Relaxed structures: TiAl2

In TiAl2, one Al atom in 24 (site 1 of 3) was replaced by Li, Mn or Ag. All runs used one cell of 36 atoms, in which the atoms and the lattice relaxed.

Li substituting for Al (site 1 of 3) in TiAl2 (Cmmm), 1 in 24, relaxed in r2SCAN:
{"group": "Cmmm", "cell": {"a": 11.758, "b": 12.077, "c": 7.966}, "sites": [["Al", "2d", 0, 0, 0.5], ["Al", "4g", 0.1666, 0.5, 0], ["Al", "4h", 0.1671, 0.5, 0.5], ["Al", "4l", 0, 0.5, 0.2503], ["Al", "8n", 0, 0.1712, 0.2479], ["Al", "8o", 0.1646, 0, 0.2467], ["Al", "16r", 0.1665, 0.3278, 0.2512], ["Li", "2a", 0, 0, 0], ["Ti", "4i", 0, 0.3425, 0], ["Ti", "4j", 0, 0.3431, 0.5], ["Ti", "8p", 0.1703, 0.1592, 0], ["Ti", "8q", 0.1662, 0.1559, 0.5]]}

Li substituting for Al (site 1 of 3) in TiAl2 (Cmmm), 1 in 24, relaxed in PBEsol:
{"group": "Cmmm", "cell": {"a": 11.722, "b": 12.054, "c": 7.921}, "sites": [["Al", "2d", 0, 0, 0.5], ["Al", "4g", 0.1666, 0.5, 0], ["Al", "4h", 0.1673, 0.5, 0.5], ["Al", "4l", 0, 0.5, 0.2504], ["Al", "8n", 0, 0.1713, 0.2474], ["Al", "8o", 0.1642, 0, 0.2462], ["Al", "16r", 0.1665, 0.3275, 0.2513], ["Li", "2a", 0, 0, 0], ["Ti", "4i", 0, 0.3426, 0], ["Ti", "4j", 0, 0.3431, 0.5], ["Ti", "8p", 0.1704, 0.1593, 0], ["Ti", "8q", 0.1661, 0.1557, 0.5]]}

Li substituting for Al (site 1 of 3) in TiAl2 (Cmmm), 1 in 24, relaxed in HSE06:
{"group": "Cmmm", "cell": {"a": 11.724, "b": 12.049, "c": 7.991}, "sites": [["Al", "2d", 0, 0, 0.5], ["Al", "4g", 0.1671, 0.5, 0], ["Al", "4h", 0.1674, 0.5, 0.5], ["Al", "4l", 0, 0.5, 0.2504], ["Al", "8n", 0, 0.1715, 0.2473], ["Al", "8o", 0.1643, 0, 0.2463], ["Al", "16r", 0.1665, 0.3274, 0.2513], ["Li", "2a", 0, 0, 0], ["Ti", "4i", 0, 0.3422, 0], ["Ti", "4j", 0, 0.3427, 0.5], ["Ti", "8p", 0.1708, 0.1604, 0], ["Ti", "8q", 0.1663, 0.1564, 0.5]]}

Mn substituting for Al (site 1 of 3) in TiAl2 (Cmmm), 1 in 24, spin-polarized, relaxed in r2SCAN:
{"group": "Cmmm", "cell": {"a": 11.761, "b": 12.056, "c": 7.959}, "sites": [["Al", "2d", 0, 0, 0.5], ["Al", "4g", 0.1658, 0.5, 0], ["Al", "4h", 0.1673, 0.5, 0.5], ["Al", "4l", 0, 0.5, 0.2505], ["Al", "8n", 0, 0.1695, 0.2464], ["Al", "8o", 0.1633, 0, 0.2455], ["Al", "16r", 0.1664, 0.3276, 0.2511], ["Mn", "2a", 0, 0, 0], ["Ti", "4i", 0, 0.3428, 0], ["Ti", "4j", 0, 0.3426, 0.5], ["Ti", "8p", 0.1694, 0.159, 0], ["Ti", "8q", 0.1665, 0.156, 0.5]]}

Mn substituting for Al (site 1 of 3) in TiAl2 (Cmmm), 1 in 24, spin-polarized, relaxed in PBEsol:
{"group": "Cmmm", "cell": {"a": 11.683, "b": 11.997, "c": 7.926}, "sites": [["Al", "2d", 0, 0, 0.5], ["Al", "4g", 0.1661, 0.5, 0], ["Al", "4h", 0.1679, 0.5, 0.5], ["Al", "4l", 0, 0.5, 0.2505], ["Al", "8n", 0, 0.1675, 0.2444], ["Al", "8o", 0.16, 0, 0.2435], ["Al", "16r", 0.1665, 0.3272, 0.2504], ["Mn", "2a", 0, 0, 0], ["Ti", "4i", 0, 0.3427, 0], ["Ti", "4j", 0, 0.3417, 0.5], ["Ti", "8p", 0.1677, 0.158, 0], ["Ti", "8q", 0.1663, 0.1564, 0.5]]}

Mn substituting for Al (site 1 of 3) in TiAl2 (Cmmm), 1 in 24, spin-polarized, relaxed in HSE06:
{"group": "Cmmm", "cell": {"a": 11.768, "b": 12.051, "c": 7.99}, "sites": [["Al", "2d", 0, 0, 0.5], ["Al", "4g", 0.1663, 0.5, 0], ["Al", "4h", 0.1672, 0.5, 0.5], ["Al", "4l", 0, 0.5, 0.2503], ["Al", "8n", 0, 0.1715, 0.2485], ["Al", "8o", 0.165, 0, 0.2472], ["Al", "16r", 0.1664, 0.3271, 0.2515], ["Mn", "2a", 0, 0, 0], ["Ti", "4i", 0, 0.343, 0], ["Ti", "4j", 0, 0.3432, 0.5], ["Ti", "8p", 0.1701, 0.16, 0], ["Ti", "8q", 0.1666, 0.1562, 0.5]]}

Ag substituting for Al (site 1 of 3) in TiAl2 (Cmmm), 1 in 24, relaxed in r2SCAN:
{"group": "Cmmm", "cell": {"a": 11.773, "b": 12.131, "c": 7.95}, "sites": [["Ag", "2a", 0, 0, 0], ["Al", "2d", 0, 0, 0.5], ["Al", "4g", 0.1667, 0.5, 0], ["Al", "4h", 0.1672, 0.5, 0.5], ["Al", "4l", 0, 0.5, 0.2505], ["Al", "8n", 0, 0.1726, 0.2487], ["Al", "8o", 0.1652, 0, 0.2475], ["Al", "16r", 0.1665, 0.3278, 0.2516], ["Ti", "4i", 0, 0.3435, 0], ["Ti", "4j", 0, 0.3442, 0.5], ["Ti", "8p", 0.1715, 0.1618, 0], ["Ti", "8q", 0.1659, 0.1555, 0.5]]}

Ag substituting for Al (site 1 of 3) in TiAl2 (Cmmm), 1 in 24, relaxed in PBEsol:
{"group": "Cmmm", "cell": {"a": 11.735, "b": 12.108, "c": 7.905}, "sites": [["Ag", "2a", 0, 0, 0], ["Al", "2d", 0, 0, 0.5], ["Al", "4g", 0.1666, 0.5, 0], ["Al", "4h", 0.1674, 0.5, 0.5], ["Al", "4l", 0, 0.5, 0.2505], ["Al", "8n", 0, 0.1725, 0.2481], ["Al", "8o", 0.1648, 0, 0.2469], ["Al", "16r", 0.1664, 0.3275, 0.2519], ["Ti", "4i", 0, 0.3436, 0], ["Ti", "4j", 0, 0.3443, 0.5], ["Ti", "8p", 0.1716, 0.1619, 0], ["Ti", "8q", 0.1657, 0.1552, 0.5]]}

Ag substituting for Al (site 1 of 3) in TiAl2 (Cmmm), 1 in 24, relaxed in HSE06:
{"group": "Cmmm", "cell": {"a": 11.747, "b": 12.096, "c": 7.98}, "sites": [["Ag", "2a", 0, 0, 0], ["Al", "2d", 0, 0, 0.5], ["Al", "4g", 0.167, 0.5, 0], ["Al", "4h", 0.1672, 0.5, 0.5], ["Al", "4l", 0, 0.5, 0.2503], ["Al", "8n", 0, 0.173, 0.2486], ["Al", "8o", 0.1652, 0, 0.2474], ["Al", "16r", 0.1665, 0.3273, 0.2515], ["Ti", "4i", 0, 0.343, 0], ["Ti", "4j", 0, 0.344, 0.5], ["Ti", "8p", 0.1717, 0.1628, 0], ["Ti", "8q", 0.166, 0.1561, 0.5]]}
